Rb2SrZn2Se4 (C2/m)

Rb2SrZn2Se4 was modelled from Cs2SrZn2S4 (C2/m) by replacing Cs by Rb, then replacing S by Se.

Method
We optimised the atoms and lattice with plane-wave r2SCAN in VASP, keeping the symmetry. We then ran G0W0@HSE06 (VASP) on the result. For comparison we relaxed it with PBEsol (VASP).

Computing times, on virtual CPUs of a shared Intel Xeon server
Method | k-points | One run
r2SCAN (VASP) | 6×4×6 | not given
r2SCAN (GPAW) | 6×4×6 | 8.7 min on 8 CPUs
PBEsol (VASP) | 6×4×6 | not given
revTPSS (VASP) | 6×4×6 | not given
DD-r2SCANH (VASP) | 4×2×4 | not given
HSE06 (VASP) | 4×2×4 | not given
G0W0@HSE06 (VASP) | 3×2×3 | not given
evGW0@r2SCAN (VASP) | 3×2×3 | not given
One run is the wall time to compute the 9-atom cell from scratch, at fixed geometry with those k-points, plus any analysis of its bands, orbitals and charges, which differs between methods. One run of DD-r2SCANH (VASP) leaves out the run for its permittivity.

The G0W0@HSE06 gap is rough, as its basis and k-mesh aren't fully converged.

Structure
Monoclinic, C2/m (No. 12), with a = 16.352 Å, b = 4.235 Å, c = 8.281 Å, β = 110.8°
Se 4i (0.2088, 0, 0.160), 4i (0.4728, 0, 0.242)
Zn 4i (0.3281, 0, 0.029)
Sr 2a (0, 0, 0)
Rb 4i (0.1262, 0, 0.548)

Properties
Band gap (eV): r2SCAN gives 2.13, G0W0@HSE06 gives 3.35, PBEsol gives 1.57
Formation energy (eV/atom): r2SCAN gives −1.392, PBEsol gives −1.172
Volume per atom (Å³): r2SCAN gives 29.78, PBEsol gives 28.74
Harmonic-mean electron mass (m_e): r2SCAN gives 0.245, PBEsol gives 0.207
Harmonic-mean hole mass (m_e): r2SCAN gives 0.85, PBEsol gives 0.75

In r2SCAN the gap is indirect; the valence edge is mainly Se p; the conduction edge is mainly Se s and Zn s. The self-consistent evGW0@r2SCAN in the program VASP gives a band gap of 3.31 eV. HLE16 in the program VASP disagrees on the harmonic-mean electron mass, giving 0.388 m_e.

Stability
At 0 K, the machine-learned potential MACE-MPA-0 finds no imaginary vibration in a supercell of 18 atoms.